NiPtGe4 (P2/m)

NiPtGe4 was modelled from PtGe2 (Pnnm) by making a 1 + 1 superlattice of Pt and Ni (001) planes.

Structure relaxed by r2SCAN in our DFT code. Relaxed separately: the hybrid HSE06 (our DFT code), PBEsol (our DFT code) and the machine-learned potential SevenNet-0.

Computing times, on virtual CPUs of a shared AMD EPYC server
Method | k-points | One run
r2SCAN (our DFT code) | 14×7×7 | 1.8 min on 1 CPU
r2SCAN (GPAW) | 14×7×7 | not given
PBEsol (our DFT code) | 14×7×7 | 73 s on 1 CPU
r2SCAN+rVV10 (our DFT code) | 14×7×7 | 72 s on 1 CPU
HSE06 (our DFT code) | 13×7×7 | 58 s on 8 CPUs
HISS (our DFT code) | 13×7×7 | 54 s on 8 CPUs
SevenNet-0 | n/a | under 1 s on 1 CPU
PBEsol+DMFT (w2dynamics) | 12×6×6 | not given
One run is the wall time to compute the 6-atom cell from scratch, at fixed geometry with those k-points, plus any analysis of its bands, orbitals and charges, which differs between methods. DMFT's k-points and times are for primitive cells, which can have fewer atoms, and one run covers its bands and all the iterations of its loop.

The properties listed below are for a state with no moment on Ni. HSE06 tends to make a metal's bands too wide and its moments too large, so a GGA is often nearer to measurement. The density of states is a broadened average over interpolated bands, and can be 20% or more from the value at the Fermi level itself.

data_NiPtGe4
_symmetry_space_group_name_H-M 'P2/m'
_symmetry_Int_Tables_number 10
_cell_length_a 5.708
_cell_length_b 2.871
_cell_length_c 6.039
_cell_angle_alpha 90
_cell_angle_beta 90.23
_cell_angle_gamma 90
loop_
_atom_site_label
_atom_site_fract_x
_atom_site_fract_y
_atom_site_fract_z
Ge1 0.1635 0 0.6388
Ge2 0.3149 0.5 0.1148
Ni1 0 0 0
Pt1 0.5 0.5 0.5

At 0 K, PBEsol finds no imaginary vibration at the zone centre.

Property | Method and value
Formation energy (eV/atom) | r2SCAN gives −0.189, HSE06 gives −0.262, PBEsol gives −0.285, SevenNet-0 gives −0.275
Volume per atom (Å³) | r2SCAN gives 16.50, HSE06 gives 16.33, PBEsol gives 16.25, SevenNet-0 gives 17.13
Bulk modulus (GPa) | PBEsol gives 128, SevenNet-0 gives 109
Density of states within 0.4 eV of E_F (states/eV per atom) | r2SCAN gives 0.36, HSE06 gives 0.29, PBEsol gives 0.38
Shear modulus (GPa) | PBEsol gives 57, SevenNet-0 gives 22
Debye temperature from elasticity (K) | PBEsol gives 327, SevenNet-0 gives 207

It has no band gap in r2SCAN. It has none in HSE06 or HISS either. Dynamical mean-field theory (PBEsol+DMFT in w2dynamics; U = 8.5 eV and J = 0.93 eV on Ni d) describes the paramagnet at 600 K. Such results depend on U and J. The paramagnet is a Fermi liquid. It has a mass enhancement of 1.0 and no large unscreened d moment.